Relaxed structures: Ti2SiGe

In Ti2SiGe, every Ti atom was replaced by V, Hf or Ta. Each began in the structure of Ti2SiGe, and the atoms and the lattice relaxed within its symmetry.

Ti2SiGe (Pmmm), relaxed in rev-vdW-DF2 (CP2K):
{"group": "Pmmm", "cell": {"a": 3.661, "b": 3.766, "c": 4.487}, "sites": [["Ge", "1f", 0.5, 0.5, 0], ["Si", "1g", 0, 0.5, 0.5], ["Ti", "1a", 0, 0, 0], ["Ti", "1d", 0.5, 0, 0.5]]}

V2SiGe (Pmmm), unstable to distortion according to a learned potential, relaxed in r2SCAN (VASP):
{"group": "Pmmm", "cell": {"a": 3.31, "b": 3.738, "c": 4.353}, "sites": [["Ge", "1f", 0.5, 0.5, 0], ["Si", "1g", 0, 0.5, 0.5], ["V", "1a", 0, 0, 0], ["V", "1d", 0.5, 0, 0.5]]}

V2SiGe (Pmmm), unstable to distortion according to a learned potential, relaxed in rev-vdW-DF2 (CP2K):
{"group": "Pmmm", "cell": {"a": 3.325, "b": 3.755, "c": 4.421}, "sites": [["Ge", "1f", 0.5, 0.5, 0], ["Si", "1g", 0, 0.5, 0.5], ["V", "1a", 0, 0, 0], ["V", "1d", 0.5, 0, 0.5]]}

Hf2SiGe (Pmmm), unstable to distortion according to a learned potential, relaxed in r2SCAN (VASP):
{"group": "Pmmm", "cell": {"a": 3.754, "b": 3.895, "c": 4.958}, "sites": [["Ge", "1h", 0.5, 0.5, 0.5], ["Hf", "1c", 0, 0, 0.5], ["Hf", "1e", 0, 0.5, 0], ["Si", "1b", 0.5, 0, 0]]}

Hf2SiGe (Pmmm), unstable to distortion according to a learned potential, relaxed in rev-vdW-DF2 (CP2K):
{"group": "Pmmm", "cell": {"a": 3.777, "b": 3.918, "c": 4.969}, "sites": [["Ge", "1h", 0.5, 0.5, 0.5], ["Hf", "1c", 0, 0, 0.5], ["Hf", "1e", 0, 0.5, 0], ["Si", "1b", 0.5, 0, 0]]}

Ta2SiGe (Pmmm), unstable to distortion according to a learned potential, relaxed in r2SCAN (VASP):
{"group": "Pmmm", "cell": {"a": 3.57, "b": 3.799, "c": 4.769}, "sites": [["Ge", "1f", 0.5, 0.5, 0], ["Si", "1g", 0, 0.5, 0.5], ["Ta", "1a", 0, 0, 0], ["Ta", "1d", 0.5, 0, 0.5]]}

Ta2SiGe (Pmmm), unstable to distortion according to a learned potential, relaxed in rev-vdW-DF2 (CP2K):
{"group": "Pmmm", "cell": {"a": 3.58, "b": 3.828, "c": 4.781}, "sites": [["Ge", "1f", 0.5, 0.5, 0], ["Si", "1g", 0, 0.5, 0.5], ["Ta", "1a", 0, 0, 0], ["Ta", "1d", 0.5, 0, 0.5]]}

V2SiGe (Pmmm), held on the lattice of Ti2SiGe, relaxed in r2SCAN (VASP):
{"group": "Pmmm", "cell": {"a": 3.649, "b": 3.766, "c": 4.448}, "sites": [["Ge", "1f", 0.5, 0.5, 0], ["Si", "1g", 0, 0.5, 0.5], ["V", "1a", 0, 0, 0], ["V", "1d", 0.5, 0, 0.5]]}

V2SiGe (Pmmm), held on the lattice of Ti2SiGe, relaxed in PBEsol (VASP):
{"group": "Pmmm", "cell": {"a": 3.624, "b": 3.764, "c": 4.362}, "sites": [["Ge", "1f", 0.5, 0.5, 0], ["Si", "1g", 0, 0.5, 0.5], ["V", "1a", 0, 0, 0], ["V", "1d", 0.5, 0, 0.5]]}

V2SiGe (Pmmm), held on the lattice of Ti2SiGe, relaxed in rev-vdW-DF2 (CP2K):
{"group": "Pmmm", "cell": {"a": 3.661, "b": 3.766, "c": 4.487}, "sites": [["Ge", "1f", 0.5, 0.5, 0], ["Si", "1g", 0, 0.5, 0.5], ["V", "1a", 0, 0, 0], ["V", "1d", 0.5, 0, 0.5]]}
